Orthorhombic GeCr2O4 from first principles

The starting structure is that of Co2SiO4 (Imma), with Co replaced by Cr, and Si replaced by Ge.

VASP relaxed the atoms and the lattice in PBE+U, with PBE PAW potentials (O, Cr_pv, Ge_d), a 520 eV cutoff, Gaussian smearing of 0.05 eV, U = 3.7 eV on Cr d and 4×4×4 k-points along the computed cell's own vectors. r2SCAN was run once at that geometry, with no U, from the same starting spins. Its potential for Cr has the 3p shell in the core. The spins are collinear and spin–orbit coupling is left out, so no moment has an orbital part. An atom's moment is the part within a sphere round it, so the atoms' moments needn't add up to the cell's. In a test, such moments on V to Ni lay typically 0.2 to 0.4 μB from measured ordered moments. In a test, a search of spin orders like the one below ended with antiparallel spins for three in four known antiferromagnets, and with parallel ones for seven in eight ferromagnets.

Computing times, on virtual CPUs of a shared server
Method | k-points | Work | Runs | Total CPU time
PBE+U (VASP) | 4×4×4 | 1 cell of 28 atoms, relaxed | 7 | 5.8 h
r2SCAN (VASP) | 4×4×4 | 1 cell of 28 atoms, fixed geometry | 1 | 90 min
A total includes any relaxation, mostly from another method's geometry, and further runs for band edges, spin states, other properties or references, whose cells and meshes can differ.

The relaxed crystal lies within 0.1 Å of the higher symmetry Imma. In a test of crystals so near a higher symmetry, about one in twenty had stopped over 1 meV per atom short of its minimum. The PBE+U formation energy is against the pure elements, each relaxed by the same method but with no U on Cr. It includes the fitted corrections of Wang et al. (2021) that the Materials Project uses: −0.687 eV for each O and −1.999 eV for each Cr. In a test on known compounds, such values lay typically 0.05 eV per atom from measured enthalpies, and over 0.18 in one case of ten. It doesn't show whether the crystal is stable against other compounds.

The crystal is orthorhombic (I212121). Its 28-atom cell in fractional coordinates:
a, b, c = 8.272, 8.272, 8.272 Å; α, β, γ = 138.72°, 89.29°, 105.13°
O 0.8549 0.7301 0.6287
O 0.1451 0.7738 0.8751
O 0.6014 0.2262 0.8713
O 0.3986 0.2699 0.6249
O 0.1448 0.2672 0.3672
O 0.8552 0.2224 0.1225
O 0.4001 0.7776 0.1328
O 0.5999 0.7328 0.3775
O 0.7321 0.7324 0.0006
O 0.2679 0.2685 0.0003
O 0.2317 0.7315 0.4994
O 0.7683 0.2676 0.4997
O 0.9882 0.2382 0.75
O 0.0118 0.7618 0.25
O 0.4645 0.7145 0.75
O 0.5355 0.2855 0.25
Cr 0.8743 0.5 0.8743
Cr 0.1257 0 0.6257
Cr 0.1244 0.5 0.1244
Cr 0.8756 0 0.3756
Cr 0.2882 0.0382 0.25
Cr 0.7118 0.9618 0.75
Cr 0 0.9964 0.9964
Cr 0.5 0.0036 0.5036
Ge 0.497 0.3805 0.1189
Ge 0.503 0.6219 0.8835
Ge 0.7615 0.3781 0.3811
Ge 0.2385 0.6195 0.6165

Spin moments in μB, in the same order of atoms:
PBE+U: 0.01 0.01 0.01 0.01 −0.01 −0.01 −0.01 −0.01 −0.02 −0.02 −0.02 −0.02 0.01 0.01 0.01 0.01 3.69 3.69 −3.71 −3.71 3.74 3.74 −3.69 −3.69 0.00 0.00 0.00 0.00
r2SCAN: 0.02 0.02 0.02 0.02 −0.02 −0.02 −0.02 −0.02 −0.02 −0.02 −0.02 −0.02 0.02 0.02 0.02 0.02 3.63 3.63 −3.66 −3.66 3.69 3.69 −3.64 −3.64 0.00 0.00 0.00 0.00

Net spin moment of the 28-atom cell: PBE+U gives 0.00 μB, r2SCAN gives 0.00 μB
Formation energy: PBE+U gives −2.019 eV/atom
Volume: PBE+U gives 12.33 Å³ per atom

In PBE+U the state given has antiparallel spins that cancel, and a gap at the computed k-points. Its spins started with sizes of 4 μB on Cr. The crystal was first relaxed from a start with parallel spins, and two other patterns of signs were then tried at that geometry. The lower lay 86 meV per atom of Cr below the first state, so it was relaxed in its turn and is the one given. The first had parallel spins, with a net moment of 32.00 μB for this cell. An order that wasn't tried may lie lower. The relaxation kept the symmetry of the atoms and their starting spins. Any distortions of under 0.02 Å were then averaged out. The crystal started in the space group Imma and ended in I212121. That change may belong to this one state at 0 K, and need not be seen in a sample.